Computed properties of Zn2GaPN4 (I-4)

The starting structure is a calculated one from the Alexandria database (agm004786887).

PBEsol: plane-wave DFT, gave the structure
HSE06: hybrid DFT, at the PBEsol geometry
PET-MAD-S 1.6: machine-learned potential, relaxed for itself

Computing times, on virtual CPUs of a shared AMD EPYC server
Method | k-points | One run
PBEsol | 8×8×8 | 42 s on 1 CPU
r2SCAN | 8×8×8 | 39 s on 1 CPU
HSE06 | 4×4×4 | 1.7 min on 1 CPU
HSEsol | 4×4×4 | 1.7 min on 1 CPU
PET-MAD-S 1.6 | n/a | under 1 s on 1 CPU
One run is the wall time to compute the 8-atom cell from scratch, at fixed geometry with those k-points, plus any analysis of its bands, orbitals and charges, which differs between methods. Semilocal runs correct the energies, forces and stresses of HSE06 and HSEsol for a coarse k-mesh, and a single run's time leaves them out.

The formation energy's elemental references include orthorhombic P. The HSE06 k-mesh is coarse, which can put its gap about 0.05 eV off.

The crystal is tetragonal (I-4). Its primitive cell in JSON:
{"lattice_angstrom": [[-2.2291, 2.2291, 4.2476], [2.2291, -2.2291, 4.2476], [2.2291, 2.2291, -4.2476]], "species": ["N", "N", "N", "N", "P", "Zn", "Zn", "Ga"], "fractional": [[0.4294, 0.9142, 0.0711], [0.0858, 0.157, 0.5152], [0.843, 0.3582, 0.9289], [0.6418, 0.5706, 0.4848], [0.75, 0.25, 0.5], [0.0, 0.0, 0.0], [0.25, 0.75, 0.5], [0.5, 0.5, 0.0]]}

Property | PBEsol | HSE06 | PET-MAD-S 1.6
Band gap (eV) | 2.43 | 3.92 | n/a
Formation energy (eV/atom) | −0.540 | n/a | −0.634
Volume per atom (Å³) | 10.55 | n/a | 10.59
Bulk modulus (GPa) | 195 | n/a | 189
Harmonic-mean electron mass (m_e) | 0.294 | 0.308 | n/a
Harmonic-mean hole mass (m_e) | 1.01 | 0.99 | n/a

In PBEsol the gap is indirect; the valence edge is mainly N p; the conduction edge is mainly N s and Zn s.

At 0 K, PBEsol finds no imaginary vibration at the zone centre.